Relaxed structures from a DFT study of interstitial H in MgO (Fm-3m)

They can include metastable forms, forms that only their symmetry keeps from distorting, and reference structures, such as a clean host or a free molecule. Many lattices were held, and may come from another functional.

A supercell with the defect (1 H, 32 Mg and 32 O atoms, charge +1), relaxed in r2SCAN:
65
Lattice="0 8.3859 0 -8.3859 0 0 0 0 8.3859" pbc="T T T"
O -4.185 2.087 0.002
Mg -4.177 4.185 0.001
O -8.377 6.282 0.002
O -4.235 6.331 0.004
Mg -2.089 6.274 0.001
Mg -4.013 0.051 0.051
Mg -6.34 6.11 0.051
O -4.185 0.002 2.087
Mg -8.381 2.091 2.091
O -6.282 2.072 2.072
Mg -4.183 2.104 2.104
O -2.089 2.091 2.091
O -8.381 4.185 2.091
Mg -6.288 4.17 2.115
O -4.196 4.194 2.093
Mg -2.095 4.192 2.104
O -6.292 6.281 2.087
Mg -4.191 6.287 2.101
O -2.098 6.292 2.093
Mg -0.008 6.279 2.103
O -8.362 8.378 2.072
Mg -6.276 8.372 2.142
Mg -2.074 8.385 2.115
Mg -4.177 0.001 4.185
O -2.099 -0.001 4.195
O -8.381 2.091 4.185
Mg -6.288 2.116 4.17
O -4.196 2.093 4.194
Mg -2.095 2.104 4.191
O -6.289 4.195 4.194
Mg -4.187 4.197 4.197
O -2.099 4.195 4.195
Mg -0.008 4.191 4.191
O -8.383 6.292 4.194
Mg -6.291 6.273 4.185
O -4.202 6.298 4.199
Mg -2.101 6.284 4.197
O -6.289 8.385 4.154
Mg -0.019 8.384 4.17
Mg -6.341 0.051 6.109
O -8.377 0.002 6.281
O -4.236 0.004 6.332
Mg -2.089 0.001 6.273
O -6.292 2.087 6.281
Mg -4.191 2.101 6.287
O -2.098 2.093 6.292
Mg -0.008 2.104 6.279
O -8.383 4.194 6.291
Mg -6.291 4.185 6.273
O -4.202 4.199 6.298
Mg -2.101 4.197 6.283
O -6.294 6.332 6.331
Mg -4.2 6.296 6.296
O -2.103 6.298 6.298
Mg -0.005 6.287 6.287
H -5.719 7.817 7.814
O -8.362 2.072 8.378
Mg -6.276 2.142 8.372
Mg -2.074 2.116 8.384
O -6.288 4.154 8.384
O -2.098 4.195 8.385
Mg -0.019 4.171 8.384
O -6.283 8.379 8.379
O -2.058 8.385 8.385
Mg -0.046 8.372 8.372

A supercell with the defect (1 H, 108 Mg and 108 O atoms, charge +1), relaxed in r2SCAN:
217
Lattice="0 12.5789 0 -12.5789 0 0 0 0 12.5789" pbc="T T T"
O -6.244 0.005 0.005
Mg -4.178 0.001 0
O -8.381 2.092 0.004
Mg -6.257 2.123 0.002
O -4.184 2.1 -0.001
Mg -8.373 4.203 0
O -6.285 4.194 0
Mg -4.187 4.198 -0.001
Mg -10.483 6.275 0
O -8.383 6.286 0
Mg -6.285 6.289 0
O -4.193 6.29 -0.001
Mg -2.101 6.283 -0.001
O -10.488 8.34 0.005
Mg -8.377 8.367 0.003
O -6.298 8.394 0.001
Mg -4.192 8.381 0
O -2.098 8.382 -0.001
Mg -0.026 8.354 0.001
O -12.574 10.477 0.004
O -8.433 10.529 0.006
Mg -6.271 10.473 0.003
O -4.19 10.48 0
Mg -2.107 10.469 0
Mg -8.204 0.055 0.055
Mg -10.538 10.301 0.055
O -8.381 0.004 2.092
Mg -6.257 0.002 2.123
O -4.184 -0.001 2.099
Mg -12.575 2.092 2.092
O -10.475 2.073 2.073
Mg -8.377 2.109 2.109
O -6.285 2.095 2.095
Mg -4.184 2.1 2.099
O -2.088 2.09 2.09
O -12.573 4.184 2.09
Mg -10.48 4.196 2.102
O -8.385 4.19 2.095
Mg -6.283 4.197 2.101
O -4.19 4.192 2.095
Mg -2.095 4.191 2.097
O -10.481 6.28 2.099
Mg -8.382 6.285 2.1
O -6.289 6.29 2.096
Mg -4.192 6.288 2.099
O -2.095 6.286 2.095
Mg -0.003 6.281 2.099
O -12.577 8.381 2.094
Mg -10.484 8.354 2.123
O -8.39 8.388 2.091
Mg -6.287 8.384 2.101
O -4.194 8.386 2.096
Mg -2.1 8.379 2.101
O -10.486 10.477 2.091
Mg -8.383 10.479 2.104
O -6.292 10.486 2.091
Mg -4.189 10.478 2.1
O -2.094 10.481 2.095
Mg -0.012 10.474 2.108
O -12.555 12.572 2.073
Mg -2.1 12.577 2.102
Mg -10.471 12.568 2.163
Mg -8.373 0.001 4.203
O -6.285 0 4.194
Mg -4.187 0 4.198
O -12.573 2.09 4.184
Mg -10.48 2.102 4.196
O -8.385 2.095 4.19
Mg -6.283 2.101 4.197
O -4.19 2.095 4.192
Mg -2.095 2.098 4.191
O -10.48 4.188 4.188
Mg -8.381 4.196 4.196
O -6.288 4.193 4.193
Mg -4.19 4.194 4.194
O -2.094 4.19 4.19
Mg -0.001 4.191 4.191
Mg -10.482 6.283 4.198
O -8.386 6.29 4.193
Mg -6.287 6.29 4.195
O -4.193 6.289 4.193
Mg -2.098 6.287 4.194
O 0.001 6.286 4.192
O -10.482 8.382 4.194
Mg -8.382 8.383 4.197
O -6.291 8.388 4.193
Mg -4.193 8.384 4.195
O -2.096 8.385 4.192
Mg -0.005 8.379 4.196
O -12.577 10.481 4.19
Mg -10.483 10.469 4.203
O -8.387 10.484 4.189
Mg -6.286 10.479 4.197
O -4.193 10.482 4.193
Mg -2.099 10.478 4.196
O -10.478 12.575 4.197
O -2.091 12.577 4.188
Mg -0.005 12.577 4.196
Mg -10.483 0 6.275
O -8.383 0 6.286
Mg -6.285 0 6.289
O -4.194 -0.001 6.29
Mg -2.101 -0.001 6.283
O -10.481 2.099 6.28
Mg -8.382 2.1 6.285
O -6.289 2.096 6.29
Mg -4.192 2.099 6.288
O -2.095 2.095 6.286
Mg -0.003 2.099 6.281
Mg -10.482 4.198 6.283
O -8.385 4.193 6.29
Mg -6.287 4.196 6.29
O -4.193 4.193 6.289
Mg -2.098 4.194 6.287
O 0.001 4.192 6.286
O -10.482 6.29 6.29
Mg -8.383 6.291 6.291
O -6.29 6.291 6.291
Mg -4.193 6.29 6.29
O -2.097 6.289 6.289
Mg -0.003 6.288 6.288
Mg -10.483 8.381 6.289
O -8.388 8.389 6.293
Mg -6.289 8.386 6.292
O -4.195 8.387 6.291
Mg -2.099 8.383 6.289
O 0.001 8.386 6.29
O -10.483 10.479 6.286
Mg -8.385 10.481 6.288
O -6.293 10.484 6.293
Mg -4.194 10.48 6.291
O -2.097 10.482 6.289
Mg -0.003 10.478 6.285
O -0.003 12.578 6.28
O -10.488 0.005 8.34
Mg -8.377 0.003 8.367
O -6.298 0.001 8.394
Mg -4.192 0 8.381
O -2.098 -0.001 8.382
Mg -0.026 0.001 8.354
O -12.577 2.094 8.381
Mg -10.484 2.123 8.354
O -8.39 2.091 8.388
Mg -6.287 2.101 8.383
O -4.194 2.096 8.386
Mg -2.1 2.101 8.379
O -10.482 4.194 8.382
Mg -8.382 4.197 8.383
O -6.291 4.193 8.387
Mg -4.193 4.195 8.383
O -2.096 4.192 8.385
Mg -0.005 4.196 8.379
Mg -10.483 6.289 8.381
O -8.387 6.293 8.389
Mg -6.289 6.292 8.386
O -4.195 6.291 8.387
Mg -2.099 6.289 8.383
O 0.001 6.29 8.386
O -10.483 8.394 8.394
Mg -8.385 8.388 8.387
O -6.295 8.391 8.391
Mg -4.195 8.386 8.386
O -2.096 8.387 8.387
Mg -0.005 8.383 8.383
O -12.574 10.486 8.388
Mg -10.485 10.473 8.367
O -8.397 10.493 8.397
Mg -6.291 10.482 8.387
O -4.196 10.484 8.389
Mg -2.101 10.478 8.383
Mg -10.538 0.055 10.301
O -12.574 0.004 10.477
O -8.433 0.006 10.529
Mg -6.271 0.003 10.473
O -4.19 0 10.479
Mg -2.107 0 10.469
O -10.486 2.091 10.477
Mg -8.383 2.104 10.479
O -6.292 2.091 10.486
Mg -4.189 2.1 10.478
O -2.094 2.095 10.481
Mg -0.012 2.108 10.474
O -12.577 4.19 10.481
Mg -10.483 4.203 10.469
O -8.387 4.189 10.484
Mg -6.286 4.197 10.479
O -4.193 4.193 10.482
Mg -2.099 4.196 10.477
O -10.483 6.286 10.479
Mg -8.385 6.288 10.481
O -6.293 6.293 10.484
Mg -4.194 6.291 10.48
O -2.097 6.29 10.482
Mg -0.003 6.285 10.478
O -12.574 8.388 10.486
Mg -10.485 8.367 10.473
O -8.397 8.397 10.493
Mg -6.291 8.387 10.481
O -4.196 8.389 10.484
Mg -2.101 8.383 10.478
O -10.489 10.529 10.529
Mg -8.393 10.49 10.49
O -6.3 10.493 10.493
Mg -4.192 10.481 10.481
O -2.093 10.484 10.484
Mg -0.008 10.479 10.479
H -9.917 12.014 12.014
O -12.555 2.073 12.571
Mg -2.099 2.102 12.577
Mg -10.471 2.163 12.567
O -10.478 4.197 12.575
O -2.091 4.188 12.577
Mg -0.005 4.196 12.577
O -0.003 6.28 12.577
O -10.481 12.577 12.577
O -2.101 12.574 12.574
Mg -0.068 12.567 12.567

A supercell with the defect (1 H, 32 Mg and 32 O atoms, charge +1), relaxed in HSE06 with r2SCAN's correction to the forces for the k-mesh:
65
Lattice="0 8.3936 0 -8.3936 0 0 0 0 8.3936" pbc="T T T"
O -4.189 2.09 0.002
Mg -4.18 4.19 0.001
O -8.385 6.287 0.002
O -4.24 6.338 0.004
Mg -2.092 6.279 0.001
Mg -4.016 0.053 0.053
Mg -6.348 6.113 0.054
O -4.189 0.002 2.09
Mg -8.388 2.093 2.093
O -6.287 2.074 2.074
Mg -4.186 2.106 2.105
O -2.091 2.093 2.092
O -8.388 4.189 2.092
Mg -6.293 4.173 2.118
O -4.199 4.198 2.094
Mg -2.097 4.195 2.105
O -6.298 6.287 2.09
Mg -4.194 6.293 2.102
O -2.099 6.297 2.094
Mg -0.007 6.285 2.105
O -8.369 8.385 2.074
Mg -6.281 8.379 2.146
Mg -2.075 8.392 2.118
Mg -4.18 0.001 4.19
O -8.388 2.093 4.189
Mg -6.293 2.118 4.173
O -4.199 2.094 4.197
Mg -2.097 2.105 4.195
O -6.294 4.198 4.198
Mg -4.191 4.201 4.201
O -2.1 4.198 4.198
Mg -0.007 4.195 4.195
O -8.39 6.297 4.197
Mg -6.296 6.279 4.19
O -4.206 6.304 4.203
Mg -2.103 6.289 4.201
O -6.294 8.392 4.158
O -2.1 8.393 4.198
Mg -0.02 8.392 4.173
Mg -6.349 0.054 6.112
O -8.385 0.003 6.286
O -4.241 0.004 6.338
Mg -2.092 0.001 6.279
O -6.298 2.09 6.286
Mg -4.195 2.102 6.293
O -2.099 2.095 6.297
Mg -0.008 2.106 6.284
O -8.39 4.198 6.297
Mg -6.296 4.19 6.279
O -4.206 4.203 6.304
Mg -2.103 4.201 6.289
O -6.3 6.339 6.339
Mg -4.204 6.303 6.302
O -2.105 6.304 6.304
Mg -0.004 6.293 6.293
H -5.73 7.825 7.823
O -8.369 2.074 8.385
Mg -6.281 2.147 8.379
Mg -2.075 2.118 8.391
O -6.294 4.158 8.392
O -2.1 4.198 8.392
Mg -0.02 4.173 8.391
O -6.288 8.387 8.387
O -2.06 8.392 8.392
Mg -0.049 8.379 8.379

A supercell with the defect (1 H, 32 Mg and 32 O atoms, charge +1), relaxed in PBEsol with r2SCAN's correction to the forces for the k-mesh:
65
Lattice="0 8.4158 0 -8.4158 0 0 0 0 8.4158" pbc="T T T"
O -4.199 2.097 0.003
Mg -4.193 4.202 0.001
O -2.106 4.21 -0.001
O -8.41 6.303 0.003
Mg -2.098 6.297 0.001
O -4.254 6.357 0.005
Mg -4.028 0.056 0.056
Mg -6.368 6.132 0.056
O -4.199 0.003 2.097
Mg -8.41 2.098 2.098
O -6.304 2.078 2.078
Mg -4.197 2.112 2.112
O -2.096 2.098 2.098
O -8.41 4.2 2.098
Mg -6.31 4.184 2.123
O -4.21 4.209 2.101
Mg -2.103 4.206 2.111
O -6.315 6.303 2.097
Mg -4.206 6.31 2.109
O -2.106 6.314 2.101
Mg -0.008 6.301 2.112
O -8.39 8.407 2.078
Mg -6.296 8.4 2.148
Mg -2.081 8.414 2.123
O -6.311 -0.001 4.168
Mg -4.193 0.001 4.201
O -2.106 -0.001 4.21
O -8.41 2.098 4.199
Mg -6.31 2.124 4.184
O -4.21 2.101 4.209
Mg -2.103 2.111 4.206
O -6.312 4.21 4.21
Mg -4.202 4.213 4.212
O -2.106 4.21 4.21
Mg -0.007 4.206 4.206
O -8.413 6.314 4.209
Mg -6.314 6.297 4.201
O -4.217 6.321 4.215
Mg -2.109 6.306 4.213
Mg -0.02 8.414 4.184
Mg -6.369 0.056 6.131
O -8.41 0.003 6.303
Mg -2.098 0.001 6.297
O -6.315 2.097 6.303
Mg -4.206 2.109 6.31
O -2.106 2.101 6.314
Mg -0.008 2.112 6.301
O -8.413 4.209 6.314
Mg -6.314 4.202 6.297
O -4.217 4.215 6.321
Mg -2.109 4.213 6.306
Mg -4.216 6.32 6.32
O -2.111 6.321 6.321
Mg -0.006 6.31 6.31
O -4.255 0.005 6.358
O -6.317 6.358 6.357
H -5.723 7.829 7.825
O -2.065 -0.001 8.415
O -8.39 2.078 8.407
Mg -6.297 2.148 8.4
Mg -2.081 2.123 8.414
O -6.311 4.168 8.415
Mg -0.02 4.184 8.414
O -6.298 8.402 8.402
Mg -0.045 8.4 8.4
